Relaxed structures: Sc4InAlN6

In Sc4InAlN6, one In atom in 4 was replaced by Cd, Sn or Hg. All runs used one cell of 48 atoms, in which the atoms and the lattice relaxed.

Sc4InAlN6 (P3m1), relaxed in r2SCAN:
{"group": "P3m1", "cell": {"a": 3.161, "c": 15.357}, "sites": [["Al", "1c", "2/3", "1/3", 0.3323], ["In", "1a", 0, 0, 0.6628], ["N", "1a", 0, 0, 0.4055], ["N", "1a", 0, 0, 0.9201], ["N", "1b", "1/3", "2/3", 0.2592], ["N", "1b", "1/3", "2/3", 0.7529], ["N", "1c", "2/3", "1/3", 0.0897], ["N", "1c", "2/3", "1/3", 0.5726], ["Sc", "1a", 0, 0, 0.1747], ["Sc", "1b", "1/3", "2/3", 0.005], ["Sc", "1b", "1/3", "2/3", 0.4902], ["Sc", "1c", "2/3", "1/3", 0.8351]]}

Sc4InAlN6 (P3m1), relaxed in PBEsol:
{"group": "P3m1", "cell": {"a": 3.148, "c": 15.265}, "sites": [["Al", "1c", "2/3", "1/3", 0.6679], ["In", "1a", 0, 0, 0.337], ["N", "1a", 0, 0, 0.0797], ["N", "1a", 0, 0, 0.5943], ["N", "1b", "1/3", "2/3", 0.2463], ["N", "1b", "1/3", "2/3", 0.7414], ["N", "1c", "2/3", "1/3", 0.428], ["N", "1c", "2/3", "1/3", 0.9104], ["Sc", "1a", 0, 0, 0.8255], ["Sc", "1b", "1/3", "2/3", 0.5098], ["Sc", "1b", "1/3", "2/3", 0.995], ["Sc", "1c", "2/3", "1/3", 0.1646]]}

Cd substituting for In in Sc4InAlN6 (P3m1), 1 in 4, relaxed in r2SCAN:
{"group": "P3m1", "cell": {"a": 6.329, "c": 15.363}, "sites": [["Al", "1b", "1/3", "2/3", 0.6664], ["Al", "3d", 0.3325, 0.1663, 0.6676], ["Cd", "1a", 0, 0, 0.3372], ["In", "3d", 0.5, 0.0001, 0.3373], ["N", "1a", 0, 0, 0.0794], ["N", "1a", 0, 0, 0.5953], ["N", "1b", "1/3", "2/3", 0.4268], ["N", "1b", "1/3", "2/3", 0.9097], ["N", "1c", "2/3", "1/3", 0.2478], ["N", "1c", "2/3", "1/3", 0.7413], ["N", "3d", 0.0021, 0.501, 0.5967], ["N", "3d", 0.1662, 0.3324, 0.7413], ["N", "3d", 0.1703, 0.3406, 0.2436], ["N", "3d", 0.3329, 0.1665, 0.9096], ["N", "3d", 0.3406, 0.1703, 0.4311], ["N", "3d", 0.5007, 0.0014, 0.078], ["Sc", "1a", 0, 0, 0.8255], ["Sc", "1b", "1/3", "2/3", 0.1641], ["Sc", "1c", "2/3", "1/3", 0.5111], ["Sc", "1c", "2/3", "1/3", 0.9957], ["Sc", "3d", 0, 0.5, 0.8252], ["Sc", "3d", 0.1655, 0.331, 0.5082], ["Sc", "3d", 0.1666, 0.3333, 0.9952], ["Sc", "3d", 0.3311, 0.1656, 0.1663]]}

Cd substituting for In in Sc4InAlN6 (P3m1), 1 in 4, relaxed in PBEsol:
{"group": "P3m1", "cell": {"a": 6.302, "c": 15.263}, "sites": [["Al", "1b", "1/3", "2/3", 0.6667], ["Al", "3d", 0.3326, 0.1663, 0.6677], ["Cd", "1a", 0, 0, 0.3371], ["In", "3d", 0.5001, 0.0001, 0.3372], ["N", "1a", 0, 0, 0.0792], ["N", "1a", 0, 0, 0.5949], ["N", "1b", "1/3", "2/3", 0.4274], ["N", "1b", "1/3", "2/3", 0.9098], ["N", "1c", "2/3", "1/3", 0.2469], ["N", "1c", "2/3", "1/3", 0.7419], ["N", "3d", 0.002, 0.501, 0.5963], ["N", "3d", 0.1662, 0.3325, 0.7419], ["N", "3d", 0.1701, 0.3402, 0.243], ["N", "3d", 0.333, 0.1665, 0.9098], ["N", "3d", 0.3403, 0.1702, 0.4314], ["N", "3d", 0.5006, 0.0012, 0.0779], ["Sc", "1a", 0, 0, 0.8257], ["Sc", "1b", "1/3", "2/3", 0.1638], ["Sc", "1c", "2/3", "1/3", 0.5113], ["Sc", "1c", "2/3", "1/3", 0.9957], ["Sc", "3d", 0, 0.5, 0.8254], ["Sc", "3d", 0.1655, 0.3309, 0.5081], ["Sc", "3d", 0.1666, 0.3333, 0.9952], ["Sc", "3d", 0.3311, 0.1656, 0.1661]]}

Sn substituting for In in Sc4InAlN6 (P3m1), 1 in 4, relaxed in r2SCAN:
{"group": "P3m1", "cell": {"a": 6.312, "c": 15.359}, "sites": [["Al", "1b", "1/3", "2/3", 0.6701], ["Al", "3d", 0.3333, 0.1666, 0.6689], ["In", "3d", 0.5, 0, 0.3369], ["N", "1a", 0, 0, 0.0806], ["N", "1a", 0, 0, 0.5936], ["N", "1b", "1/3", "2/3", 0.4277], ["N", "1b", "1/3", "2/3", 0.91], ["N", "1c", "2/3", "1/3", 0.248], ["N", "1c", "2/3", "1/3", 0.7391], ["N", "3d", 0.0018, 0.5009, 0.0817], ["N", "3d", 0.1624, 0.3248, 0.2512], ["N", "3d", 0.1671, 0.3343, 0.7388], ["N", "3d", 0.3249, 0.1625, 0.4244], ["N", "3d", 0.3336, 0.1668, 0.91], ["N", "3d", 0.5013, 0.0026, 0.5923], ["Sc", "1a", 0, 0, 0.8265], ["Sc", "1b", "1/3", "2/3", 0.1633], ["Sc", "1c", "2/3", "1/3", 0.5105], ["Sc", "1c", "2/3", "1/3", 0.9944], ["Sc", "3d", 0.1666, 0.3332, 0.9947], ["Sc", "3d", 0.1675, 0.3351, 0.5115], ["Sc", "3d", 0.3349, 0.1674, 0.1628], ["Sc", "3d", 0.5001, 0.0002, 0.8266], ["Sn", "1a", 0, 0, 0.337]]}

Sn substituting for In in Sc4InAlN6 (P3m1), 1 in 4, relaxed in PBEsol:
{"group": "P3m1", "cell": {"a": 6.286, "c": 15.27}, "sites": [["Al", "1b", "1/3", "2/3", 0.6702], ["Al", "3d", 0.3335, 0.1667, 0.669], ["In", "3d", 0.5, 0, 0.3368], ["N", "1a", 0, 0, 0.0803], ["N", "1a", 0, 0, 0.5935], ["N", "1b", "1/3", "2/3", 0.4283], ["N", "1b", "1/3", "2/3", 0.9101], ["N", "1c", "2/3", "1/3", 0.2471], ["N", "1c", "2/3", "1/3", 0.7398], ["N", "3d", 0.0017, 0.5009, 0.0814], ["N", "3d", 0.1625, 0.3251, 0.2502], ["N", "3d", 0.1671, 0.3342, 0.7395], ["N", "3d", 0.3252, 0.1626, 0.4251], ["N", "3d", 0.3336, 0.1668, 0.9101], ["N", "3d", 0.5013, 0.0027, 0.5922], ["Sc", "1a", 0, 0, 0.8266], ["Sc", "1b", "1/3", "2/3", 0.1631], ["Sc", "1c", "2/3", "1/3", 0.5103], ["Sc", "1c", "2/3", "1/3", 0.9943], ["Sc", "3d", 0.1666, 0.3332, 0.9946], ["Sc", "3d", 0.1676, 0.3351, 0.5118], ["Sc", "3d", 0.3349, 0.1675, 0.1623], ["Sc", "3d", 0.5001, 0.0001, 0.8268], ["Sn", "1a", 0, 0, 0.3368]]}

Hg substituting for In in Sc4InAlN6 (P3m1), 1 in 4, spin-polarized, relaxed in r2SCAN:
{"group": "P3m1", "cell": {"a": 6.332, "c": 15.395}, "sites": [["Al", "1b", "1/3", "2/3", 0.6668], ["Al", "3d", 0.3314, 0.1657, 0.6682], ["Hg", "1a", 0, 0, 0.337], ["In", "3d", 0.5001, 0.0003, 0.3373], ["N", "1a", 0, 0, 0.0798], ["N", "1a", 0, 0, 0.5948], ["N", "1b", "1/3", "2/3", 0.4261], ["N", "1b", "1/3", "2/3", 0.9099], ["N", "1c", "2/3", "1/3", 0.2483], ["N", "1c", "2/3", "1/3", 0.7415], ["N", "3d", 0.0026, 0.5013, 0.5964], ["N", "3d", 0.166, 0.332, 0.7415], ["N", "3d", 0.1721, 0.3442, 0.2429], ["N", "3d", 0.3329, 0.1665, 0.91], ["N", "3d", 0.3443, 0.1721, 0.4317], ["N", "3d", 0.5007, 0.0014, 0.0782], ["Sc", "1a", 0, 0, 0.8256], ["Sc", "1b", "1/3", "2/3", 0.1618], ["Sc", "1c", "2/3", "1/3", 0.5137], ["Sc", "1c", "2/3", "1/3", 0.9951], ["Sc", "3d", 0.0001, 0.5, 0.8251], ["Sc", "3d", 0.1657, 0.3314, 0.5086], ["Sc", "3d", 0.1664, 0.3329, 0.9945], ["Sc", "3d", 0.3315, 0.1658, 0.1656]]}

Hg substituting for In in Sc4InAlN6 (P3m1), 1 in 4, spin-polarized, relaxed in PBEsol:
{"group": "P3m1", "cell": {"a": 6.306, "c": 15.295}, "sites": [["Al", "1b", "1/3", "2/3", 0.667], ["Al", "3d", 0.3315, 0.1658, 0.6683], ["Hg", "1a", 0, 0, 0.3369], ["In", "3d", 0.5001, 0.0003, 0.3372], ["N", "1a", 0, 0, 0.0796], ["N", "1a", 0, 0, 0.5946], ["N", "1b", "1/3", "2/3", 0.4267], ["N", "1b", "1/3", "2/3", 0.91], ["N", "1c", "2/3", "1/3", 0.2474], ["N", "1c", "2/3", "1/3", 0.742], ["N", "3d", 0.0025, 0.5013, 0.5961], ["N", "3d", 0.1661, 0.3321, 0.742], ["N", "3d", 0.1719, 0.3438, 0.2422], ["N", "3d", 0.333, 0.1665, 0.9101], ["N", "3d", 0.344, 0.172, 0.4321], ["N", "3d", 0.5007, 0.0013, 0.078], ["Sc", "1a", 0, 0, 0.8258], ["Sc", "1b", "1/3", "2/3", 0.1616], ["Sc", "1c", "2/3", "1/3", 0.5136], ["Sc", "1c", "2/3", "1/3", 0.9952], ["Sc", "3d", 0.0001, 0.5, 0.8253], ["Sc", "3d", 0.1656, 0.3313, 0.5085], ["Sc", "3d", 0.1664, 0.3329, 0.9946], ["Sc", "3d", 0.3314, 0.1657, 0.1654]]}
